Relaxed structures: InGa3PAs3

In InGa3PAs3, a fraction x of the In atoms was replaced by Al. Every composition used one cell of 16 atoms with 2 of these sites, and the atoms and the lattice relaxed.

InGa3PAs3 (Pm), relaxed in LDA (VASP):
{"group": "Pm", "cell": {"a": 6.944, "b": 3.997, "c": 6.956, "beta": 109.51}, "sites": [["As", "1a", 0.6106, 0, 0.3695], ["As", "1b", 0.1346, 0.5, 0.3638], ["As", "1b", 0.6251, 0.5, 0.8748], ["Ga", "1a", 0.4927, 0, 0.9973], ["Ga", "1b", 0.0047, 0.5, 0.9957], ["Ga", "1b", 0.5003, 0.5, 0.5006], ["In", "1a", 0.002, 0, 0.5082], ["P", "1a", 0.13, 0, 0.8902]]}

AlGa3PAs3 (Pm), relaxed in LDA (VASP):
{"group": "Pm", "cell": {"a": 6.817, "b": 3.935, "c": 6.819, "beta": 109.46}, "sites": [["Al", "1b", 0.0036, 0.5, 0.5078], ["As", "1a", 0.1245, 0, 0.3741], ["As", "1a", 0.6249, 0, 0.8748], ["As", "1b", 0.6252, 0.5, 0.3744], ["Ga", "1a", 0.0045, 0, 0.9957], ["Ga", "1a", 0.4992, 0, 0.4993], ["Ga", "1b", 0.4927, 0.5, 0.9974], ["P", "1b", 0.1253, 0.5, 0.8765]]}
